Relaxed structures: CdSiAs2

In CdSiAs2, a fraction x of the Si atoms was replaced by Ge. Every composition used one cell of 8 atoms with 2 of these sites, and the atoms and the lattice relaxed.

CdSiAs2 (I-42d), relaxed in WC (Quantum ESPRESSO):
{"group": "I-42d", "cell": {"a": 5.893, "c": 10.994}, "sites": [["As", "8d", 0.2129, 0.25, 0.625], ["Cd", "4a", 0, 0, 0], ["Si", "4b", 0, 0, 0.5]]}

Cd2SiGeAs4 (I-4), relaxed in PBEsol (GPAW):
{"group": "I-4", "cell": {"a": 5.906, "c": 11.16}, "sites": [["As", "8g", 0.2199, 0.2442, 0.6221], ["Cd", "2a", 0, 0, 0], ["Cd", "2c", 0, 0.5, 0.25], ["Ge", "2d", 0, 0.5, 0.75], ["Si", "2b", 0, 0, 0.5]]}

Cd2SiGeAs4 (I-4), relaxed in WC (Quantum ESPRESSO):
{"group": "I-4", "cell": {"a": 5.925, "c": 11.163}, "sites": [["As", "8g", 0.2188, 0.2442, 0.6222], ["Cd", "2a", 0, 0, 0], ["Cd", "2c", 0, 0.5, 0.25], ["Ge", "2d", 0, 0.5, 0.75], ["Si", "2b", 0, 0, 0.5]]}

Cd2SiGeAs4 (I-4), relaxed in LDA (CP2K):
{"group": "I-4", "cell": {"a": 5.858, "c": 11.078}, "sites": [["As", "8g", 0.219, 0.245, 0.6225], ["Cd", "2a", 0, 0, 0], ["Cd", "2c", 0, 0.5, 0.25], ["Ge", "2d", 0, 0.5, 0.75], ["Si", "2b", 0, 0, 0.5]]}
